Relaxed structures: C6HCl2N3O6

In C6HCl2N3O6 at 1.5 GPa, every H atom was replaced by F or Br. Each began in the structure of C6HCl2N3O6, and the atoms and the lattice relaxed at 1.5 GPa within its symmetry.

C6HCl2N3O6 (C2), at 1.5 GPa, relaxed in r2SCAN+D3(BJ) (our DFT code):
{"group": "C2", "cell": {"a": 9.701, "b": 7.805, "c": 5.956, "beta": 102.01}, "sites": [["C", "2b", 0, 0.0379, 0.5], ["C", "2b", 0, 0.387, 0.5], ["C", "4c", 0.0708, 0.2996, 0.3576], ["C", "4c", 0.0729, 0.1203, 0.354], ["Cl", "4c", 0.1631, 0.0001, 0.1965], ["H", "2b", 0, 0.5251, 0.5], ["N", "2b", 0, 0.8495, 0.5], ["N", "4c", 0.1367, 0.4036, 0.2058], ["O", "4c", 0.0856, 0.7789, 0.6495], ["O", "4c", 0.1519, 0.3382, 0.026], ["O", "4c", 0.1696, 0.5505, 0.2646]]}

C6HCl2N3O6 (C2), at 1.5 GPa, relaxed in r2SCAN+D3(BJ)-ATM (our DFT code):
{"group": "C2", "cell": {"a": 9.711, "b": 7.817, "c": 5.971, "beta": 101.89}, "sites": [["C", "2b", 0, 0.0381, 0.5], ["C", "2b", 0, 0.3867, 0.5], ["C", "4c", 0.0707, 0.2994, 0.3577], ["C", "4c", 0.0729, 0.1205, 0.3542], ["Cl", "4c", 0.163, 0.0004, 0.1968], ["H", "2b", 0, 0.5246, 0.5], ["N", "2b", 0, 0.8499, 0.5], ["N", "4c", 0.1367, 0.4033, 0.2062], ["O", "4c", 0.0858, 0.7794, 0.6484], ["O", "4c", 0.1518, 0.3383, 0.0267], ["O", "4c", 0.1698, 0.5499, 0.2653]]}

C6FCl2N3O6 (C2), at 1.5 GPa, relaxed in r2SCAN+D3(BJ) (our DFT code):
{"group": "C2", "cell": {"a": 9.758, "b": 8.453, "c": 5.804, "beta": 100.87}, "sites": [["C", "2b", 0, 0.0502, 0.5], ["C", "2b", 0, 0.3729, 0.5], ["C", "4c", 0.0764, 0.1272, 0.355], ["C", "4c", 0.0769, 0.2927, 0.3574], ["Cl", "4c", 0.169, 0.0174, 0.1941], ["F", "2b", 0, 0.5269, 0.5], ["N", "2b", 0, 0.8758, 0.5], ["N", "4c", 0.1453, 0.3859, 0.2004], ["O", "4c", 0.0719, 0.8115, 0.6676], ["O", "4c", 0.1513, 0.327, 0.0097], ["O", "4c", 0.19, 0.5164, 0.2644]]}

C6FCl2N3O6 (C2), at 1.5 GPa, relaxed in rVV10 (our DFT code):
{"group": "C2", "cell": {"a": 9.787, "b": 8.482, "c": 5.786, "beta": 101.22}, "sites": [["C", "2b", 0, 0.0499, 0.5], ["C", "2b", 0, 0.3731, 0.5], ["C", "4c", 0.0771, 0.127, 0.355], ["C", "4c", 0.0774, 0.293, 0.357], ["Cl", "4c", 0.1705, 0.0166, 0.1929], ["F", "2b", 0, 0.529, 0.5], ["N", "2b", 0, 0.8748, 0.5], ["N", "4c", 0.1461, 0.3864, 0.1986], ["O", "4c", 0.0712, 0.8096, 0.6732], ["O", "4c", 0.1532, 0.3259, 0.0052], ["O", "4c", 0.1907, 0.5191, 0.2621]]}

C6FCl2N3O6 (C2), at 1.5 GPa, relaxed in r2SCAN+D3(BJ)-ATM (our DFT code):
{"group": "C2", "cell": {"a": 9.785, "b": 8.465, "c": 5.81, "beta": 100.76}, "sites": [["C", "2b", 0, 0.0504, 0.5], ["C", "2b", 0, 0.3727, 0.5], ["C", "4c", 0.0762, 0.1273, 0.355], ["C", "4c", 0.0767, 0.2926, 0.3575], ["Cl", "4c", 0.1687, 0.0177, 0.194], ["F", "2b", 0, 0.5265, 0.5], ["N", "2b", 0, 0.8762, 0.5], ["N", "4c", 0.1453, 0.3856, 0.2008], ["O", "4c", 0.072, 0.8119, 0.6669], ["O", "4c", 0.151, 0.3273, 0.01], ["O", "4c", 0.1903, 0.5156, 0.2654]]}

C6FCl2N3O6 (C2), at 1.5 GPa, relaxed in HSE06+D3 (VASP):
{"group": "C2", "cell": {"a": 10.028, "b": 8.466, "c": 5.794, "beta": 99.74}, "sites": [["C", "2b", 0, 0.0506, 0.5], ["C", "2b", 0, 0.372, 0.5], ["C", "4c", 0.0758, 0.2922, 0.3573], ["C", "4c", 0.0759, 0.1273, 0.3551], ["Cl", "4c", 0.1664, 0.019, 0.194], ["F", "2b", 0, 0.5263, 0.5], ["N", "2b", 0, 0.8774, 0.5], ["N", "4c", 0.145, 0.3848, 0.2025], ["O", "4c", 0.0703, 0.8131, 0.6648], ["O", "4c", 0.1504, 0.3285, 0.0099], ["O", "4c", 0.1911, 0.5128, 0.2702]]}

C6BrCl2N3O6 (C2), at 1.5 GPa, relaxed in r2SCAN+D3(BJ) (our DFT code):
{"group": "C2", "cell": {"a": 10.82, "b": 9.454, "c": 5.334, "beta": 95.87}, "sites": [["Br", "2b", 0, 0.5545, 0.5], ["C", "2b", 0, 0.0613, 0.5], ["C", "2b", 0, 0.3573, 0.5], ["C", "4c", 0.0754, 0.1342, 0.3456], ["C", "4c", 0.0776, 0.2811, 0.3591], ["Cl", "4c", 0.1675, 0.0501, 0.1541], ["N", "2b", 0, 0.9066, 0.5], ["N", "4c", 0.1611, 0.3592, 0.2091], ["O", "4c", 0.0083, 0.8475, 0.7042], ["O", "4c", 0.1412, 0.3513, 0.9809], ["O", "4c", 0.2433, 0.4278, 0.3243]]}

C6BrCl2N3O6 (C2), at 1.5 GPa, relaxed in rVV10 (our DFT code):
{"group": "C2", "cell": {"a": 10.602, "b": 9.464, "c": 5.39, "beta": 96.72}, "sites": [["Br", "2b", 0, 0.5584, 0.5], ["C", "2b", 0, 0.0613, 0.5], ["C", "2b", 0, 0.3585, 0.5], ["C", "4c", 0.0764, 0.1339, 0.3461], ["C", "4c", 0.0786, 0.2819, 0.3582], ["Cl", "4c", 0.1687, 0.0457, 0.1571], ["N", "2b", 0, 0.9056, 0.5], ["N", "4c", 0.161, 0.36, 0.2036], ["O", "4c", 0.017, 0.8452, 0.7053], ["O", "4c", 0.1475, 0.3365, 0.976], ["O", "4c", 0.2365, 0.4459, 0.3106]]}

C6BrCl2N3O6 (C2), at 1.5 GPa, relaxed in r2SCAN+D3(BJ)-ATM (our DFT code):
{"group": "C2", "cell": {"a": 10.842, "b": 9.461, "c": 5.341, "beta": 95.81}, "sites": [["Br", "2b", 0, 0.5542, 0.5], ["C", "2b", 0, 0.0615, 0.5], ["C", "2b", 0, 0.3572, 0.5], ["C", "4c", 0.0753, 0.1343, 0.3457], ["C", "4c", 0.0775, 0.281, 0.3591], ["Cl", "4c", 0.1673, 0.0501, 0.1546], ["N", "2b", 0, 0.9069, 0.5], ["N", "4c", 0.1609, 0.3591, 0.2092], ["O", "4c", 0.0087, 0.8478, 0.704], ["O", "4c", 0.1411, 0.3513, 0.9814], ["O", "4c", 0.2429, 0.4275, 0.3241]]}
